Relaxed structures: Ba2ZrTiO6

A uniaxial stress strained Ba2ZrTiO6 along [001]. Positive strain is tensile. The atoms and the rest of the lattice relaxed, so that the only stress is the imposed one.

Ba2ZrTiO6 (P4/mmm), unstable to distortion according to a learned potential, relaxed in LDA (Quantum ESPRESSO):
{"group": "P4/mmm", "cell": {"a": 4.067, "c": 8.065}, "sites": [["Ba", "2g", 0, 0, 0.2604], ["O", "2e", 0, 0.5, 0.5], ["O", "2f", 0, 0.5, 0], ["O", "2h", 0.5, 0.5, 0.2617], ["Ti", "1d", 0.5, 0.5, 0.5], ["Zr", "1c", 0.5, 0.5, 0]]}

Ba2ZrTiO6 (P4/mmm), +1.5% uniaxial strain along [001], relaxed in LDA (Quantum ESPRESSO) (doubtful):
{"group": "P4mm", "cell": {"a": 4.053, "c": 8.187}, "sites": [["Ba", "1a", 0, 0, 0.4886], ["Ba", "1a", 0, 0, 0.9668], ["O", "1b", 0.5, 0.5, 0.4949], ["O", "1b", 0.5, 0.5, 0.9709], ["O", "2c", 0, 0.5, 0.236], ["O", "2c", 0, 0.5, 0.7317], ["Ti", "1b", 0.5, 0.5, 0.7268], ["Zr", "1b", 0.5, 0.5, 0.2263]]}

Ba2ZrTiO6 (P4/mmm), +3% uniaxial strain along [001], relaxed in LDA (Quantum ESPRESSO):
{"group": "P4mm", "cell": {"a": 4.034, "c": 8.308}, "sites": [["Ba", "1a", 0, 0, 0.4842], ["Ba", "1a", 0, 0, 0.9602], ["O", "1b", 0.5, 0.5, 0.4985], ["O", "1b", 0.5, 0.5, 0.9739], ["O", "2c", 0, 0.5, 0.2436], ["O", "2c", 0, 0.5, 0.7327], ["Ti", "1b", 0.5, 0.5, 0.7207], ["Zr", "1b", 0.5, 0.5, 0.2195]]}

Ba2ZrTiO6 (P4/mmm), +4.5% uniaxial strain along [001], relaxed in LDA (Quantum ESPRESSO):
{"group": "P4mm", "cell": {"a": 4.018, "c": 8.429}, "sites": [["Ba", "1a", 0, 0, 0.4818], ["Ba", "1a", 0, 0, 0.9561], ["O", "1b", 0.5, 0.5, 0.5013], ["O", "1b", 0.5, 0.5, 0.9758], ["O", "2c", 0, 0.5, 0.247], ["O", "2c", 0, 0.5, 0.7333], ["Ti", "1b", 0.5, 0.5, 0.718], ["Zr", "1b", 0.5, 0.5, 0.2162]]}

Ba2ZrTiO6 (P4/mmm), +4.5% uniaxial strain along [001], other dimensions held, relaxed in LDA (Quantum ESPRESSO):
{"group": "P4mm", "cell": {"a": 4.067, "c": 8.429}, "sites": [["Ba", "1a", 0, 0, 0.4821], ["Ba", "1a", 0, 0, 0.9564], ["O", "1b", 0.5, 0.5, 0.5017], ["O", "1b", 0.5, 0.5, 0.9767], ["O", "2c", 0, 0.5, 0.2453], ["O", "2c", 0, 0.5, 0.7331], ["Ti", "1b", 0.5, 0.5, 0.7186], ["Zr", "1b", 0.5, 0.5, 0.2173]]}
